Relaxed structures: Ag3ZrSe4

The Ag and Zr atoms of Ag3ZrSe4 were arranged in different patterns on the sites that they share. All patterns used one cell of 16 atoms with 8 of these sites, and the atoms and the lattice relaxed.

Ag3ZrSe4 (Fmm2), relaxed in PBEsol:
{"group": "Fmm2", "cell": {"a": 8.34, "b": 8.376, "c": 12.048}, "sites": [["Ag", "4a", 0, 0, 0.0005], ["Ag", "8b", 0.25, 0.25, 0.2502], ["Se", "8c", 0, 0.2458, 0.6229], ["Se", "8d", 0.2461, 0, 0.3766], ["Zr", "4a", 0, 0, 0.5]]}

Ag3ZrSe4 (Amm2), relaxed in PBEsol:
{"group": "Amm2", "cell": {"a": 4.28, "b": 8.189, "c": 11.976}, "sites": [["Ag", "2b", 0.5, 0, 0.5058], ["Ag", "4d", 0, 0.2226, 0.7562], ["Se", "2a", 0, 0, 0.1172], ["Se", "2a", 0, 0, 0.6125], ["Se", "4e", 0.5, 0.2497, 0.3711], ["Zr", "2b", 0.5, 0, 0.9935]]}

Ag3ZrSe4 (Pmm2), relaxed in PBEsol:
{"group": "Pmm2", "cell": {"a": 4.243, "b": 7.832, "c": 6.186}, "sites": [["Ag", "1a", 0, 0, 0.4516], ["Ag", "2h", 0.5, 0.2719, 0.9892], ["Se", "1c", 0.5, 0, 0.2293], ["Se", "1d", 0.5, 0.5, 0.3027], ["Se", "2g", 0, 0.233, 0.7638], ["Zr", "1b", 0, 0.5, 0.5436]]}
